Relaxed structures: LaYTa2O8

One point defect at a time was put into LaYTa2O8: O vacancy (site 4 of 4); Ta vacancy (site 1 of 2); Ta vacancy (site 2 of 2). The perfect cell has 24 atoms. Its lattice was held, and the atoms relaxed.

A neutral O vacancy (site 4 of 4) in LaYTa2O8 (P2), 24-atom cell, relaxed in PBE (VASP):
23
Lattice="0 4.6187 -5.3912 5.6706 -5.2419 0 -5.6706 -5.2419 0" pbc="T T T"
Ta -1.8 -3.27 -5.37
La -4.375 -0.624 -5.371
O -0.544 -4.439 -4.584
O -0.553 0.788 -4.648
O 2.522 -4.278 -4.011
O -2.431 -1.911 -3.979
O 3.225 -1.901 -4.045
O 2.533 0.958 -4.014
O 0.542 -1.706 -3.413
O 0.582 -6.876 -3.31
Y -1.271 -0.259 -2.774
Y -1.297 -5.55 -2.715
Ta -3.859 -2.932 -2.66
Ta 1.791 -2.938 -2.702
O 0.523 -4.139 -1.992
O 0.529 1.119 -1.971
O -2.415 -3.969 -1.406
O 3.237 -4.006 -1.359
O 2.43 -1.666 -1.319
O -0.725 -1.358 -0.852
O -0.625 -6.647 -0.787
La 1.325 -5.271 -0.028
Ta -1.818 -2.632 -0.03

A neutral Ta vacancy (site 1 of 2) in LaYTa2O8 (P2), 24-atom cell, spin-polarized, relaxed in PBE (VASP):
23
Lattice="0 4.6187 -5.3912 5.6706 -5.2419 0 -5.6706 -5.2419 0" pbc="T T T"
Ta -1.737 2.054 -5.277
O -0.416 -4.419 -4.708
O -0.554 0.731 -4.492
O -2.347 -1.906 -4.258
O -2.947 -4.216 -4.12
O 2.524 -4.246 -3.956
O 3.145 -1.825 -4.023
O 0.139 -6.945 -3.521
O 0.473 -1.725 -3.387
Y -1.399 -5.389 -2.717
Ta 1.761 -2.933 -2.696
Y -1.399 -0.476 -2.674
O 0.473 -4.14 -2.004
O 0.139 1.08 -1.87
O 3.145 -4.04 -1.368
O 2.524 -1.619 -1.436
O -2.947 -1.649 -1.271
O -2.347 -3.959 -1.133
O -0.554 -6.596 -0.899
O -0.416 -1.446 -0.683
Ta -1.737 -7.919 -0.114
La -4.256 -5.242 0
La 1.275 -5.242 0

A neutral Ta vacancy (site 2 of 2) in LaYTa2O8 (P2), 24-atom cell, spin-polarized, relaxed in PBE (VASP):
23
Lattice="0 4.6187 -5.3912 5.6706 -5.2419 0 -5.6706 -5.2419 0" pbc="T T T"
La 1.415 -0.709 -5.382
O -0.5 -4.494 -4.68
O 2.587 1.07 -4.16
O -2.441 -1.85 -4.081
O -0.065 0.788 -3.896
O 2.505 -4.372 -3.816
O 2.785 -1.724 -3.786
O 0.491 -6.938 -3.475
O 0.232 -1.752 -2.851
Ta -3.751 -2.816 -2.808
Y -1.352 -5.553 -2.696
Y -1.625 -0.312 -2.696
Ta 1.919 -3.049 -2.583
O 0.232 1.129 -2.54
O 0.491 -4.169 -1.916
O 2.505 -6.735 -1.575
O -2.886 -4.141 -1.605
O -0.065 -1.411 -1.495
O 3.23 -4.015 -1.31
O 2.587 -1.693 -1.231
O -0.5 -6.613 -0.711
Ta -1.757 -7.863 0
La -4.256 -5.156 -0.009
